Relaxed structures: WNi3

In WNi3, every Ni atom was replaced by Co, Pd or Pt. Each began in the structure of WNi3, and the atoms and the lattice relaxed within its symmetry.

WNi3 (Pm-3n), relaxed in PBEsol:
{"group": "Pm-3n", "cell": {"a": 4.539}, "sites": [["Ni", "6c", 0, 0.5, 0.25], ["W", "2a", 0, 0, 0]]}

WNi3 (Pm-3n), relaxed in HSE06:
{"group": "Pm-3n", "cell": {"a": 4.536}, "sites": [["Ni", "6c", 0, 0.5, 0.25], ["W", "2a", 0, 0, 0]]}

WCo3 (Pm-3n), spin-polarized, relaxed in r2SCAN:
{"group": "Pm-3n", "cell": {"a": 4.559}, "sites": [["Co", "6c", 0, 0.5, 0.25], ["W", "2a", 0, 0, 0]]}

WCo3 (Pm-3n), spin-polarized, relaxed in PBEsol:
{"group": "Pm-3n", "cell": {"a": 4.533}, "sites": [["Co", "6c", 0, 0.5, 0.25], ["W", "2a", 0, 0, 0]]}

WCo3 (Pm-3n), spin-polarized, relaxed in HSE06:
{"group": "Pm-3n", "cell": {"a": 4.581}, "sites": [["Co", "6c", 0, 0.5, 0.25], ["W", "2a", 0, 0, 0]]}

WPd3 (Pm-3n), unstable to distortion according to a learned potential, relaxed in PBEsol:
{"group": "Pm-3n", "cell": {"a": 4.918}, "sites": [["Pd", "6c", 0, 0.5, 0.25], ["W", "2a", 0, 0, 0]]}

WPd3 (Pm-3n), unstable to distortion according to a learned potential, relaxed in HSE06:
{"group": "Pm-3n", "cell": {"a": 4.928}, "sites": [["Pd", "6c", 0, 0.5, 0.25], ["W", "2a", 0, 0, 0]]}

WPt3 (Pm-3n), unstable to distortion according to a learned potential, relaxed in r2SCAN:
{"group": "Pm-3n", "cell": {"a": 5.002}, "sites": [["Pt", "6c", 0, 0.5, 0.25], ["W", "2a", 0, 0, 0]]}

WPt3 (Pm-3n), unstable to distortion according to a learned potential, relaxed in PBEsol:
{"group": "Pm-3n", "cell": {"a": 4.98}, "sites": [["Pt", "6c", 0, 0.5, 0.25], ["W", "2a", 0, 0, 0]]}

WPt3 (Pm-3n), unstable to distortion according to a learned potential, relaxed in HSE06:
{"group": "Pm-3n", "cell": {"a": 4.984}, "sites": [["Pt", "6c", 0, 0.5, 0.25], ["W", "2a", 0, 0, 0]]}

WPd3 (Pm-3n), held on the lattice of WNi3, relaxed in r2SCAN:
{"group": "Pm-3n", "cell": {"a": 4.549}, "sites": [["Pd", "6c", 0, 0.5, 0.25], ["W", "2a", 0, 0, 0]]}

WPd3 (Pm-3n), held on the lattice of WNi3, relaxed in PBEsol:
{"group": "Pm-3n", "cell": {"a": 4.539}, "sites": [["Pd", "6c", 0, 0.5, 0.25], ["W", "2a", 0, 0, 0]]}

WPd3 (Pm-3n), held on the lattice of WNi3, relaxed in HSE06:
{"group": "Pm-3n", "cell": {"a": 4.536}, "sites": [["Pd", "6c", 0, 0.5, 0.25], ["W", "2a", 0, 0, 0]]}
